Computed properties of Ca3Ag2Ga (Cmmm)

This crystal was derived from Ca3Ag2Zn (Cmmm) by replacing Zn by Ga.

We optimised the atoms and lattice with plane-wave r2SCAN in our DFT code, keeping the symmetry. For comparison we relaxed it with the hybrid HSE06 (our DFT code).

Computing times, on virtual CPUs of a shared AMD EPYC server
Method | k-points | One run
r2SCAN (our DFT code) | 7×7×10 | 88 s on 1 CPU
LAK (VASP) | 7×7×10 | not given
HSE06 (our DFT code) | 6×6×8 | 55 s on 6 CPUs
One run is the wall time to compute the 6-atom cell from scratch, at fixed geometry with those k-points, plus any analysis of its bands, orbitals and charges, which differs between methods.

The plasma energy is the unscreened one, from the bands' slopes on the Fermi surface, which was sampled on a fine grid of its own, and not on the k-mesh. It is not the plasmon's energy, which is shifted by transitions between bands. Among metals that have been measured, Drude fits to optical data mostly come within 10% of such values for simple and noble metals. They are up to about 40% lower for transition metals and their compounds, and lower still for strongly correlated ones. The mean over directions is a root mean square. The product ρλ of resistivity and mean free path follows from the Fermi surface alone, which was sampled on a fine grid of its own, and not on the k-mesh. It assumes one mean free path λ for all electrons, and gives neither ρ nor λ by itself. The smaller it is, the less resistivity a thin film's or wire's surfaces add. As a guide to real films it is rough: among metals that have been measured, fits to resistivity against thickness match it for some, and are larger for most, at times tenfold. The mean over directions is a harmonic one. HSE06 tends to make a metal's bands too wide and its moments too large, so a GGA is often nearer to measurement.

{"space_group": "Cmmm (No. 65)", "abc_angstrom": [5.237, 15.67, 3.616], "angles": [90, 90, 90], "sites": [["Ca", "2a", 0, 0, 0], ["Ca", "4i", 0, 0.3354, 0], ["Ga", "2c", 0, 0.5, 0.5], ["Ag", "4j", 0, 0.1657, 0.5]]}

Property | Method and value
Formation energy (eV/atom) | r2SCAN gives −0.355, HSE06 gives −0.312
Volume per atom (Å³) | r2SCAN gives 24.73, HSE06 gives 25.62
Drude plasma energy (mean over directions), in eV | r2SCAN gives 4.39
Resistivity times mean free path, ρλ (mean over directions), in 10⁻¹⁶ Ω m² | r2SCAN gives 17.5

It has no band gap in r2SCAN. It has none in HSE06 either.

At 0 K, PBEsol in our DFT code finds an imaginary vibration in a supercell of 96 atoms, which may only come from too few k-points.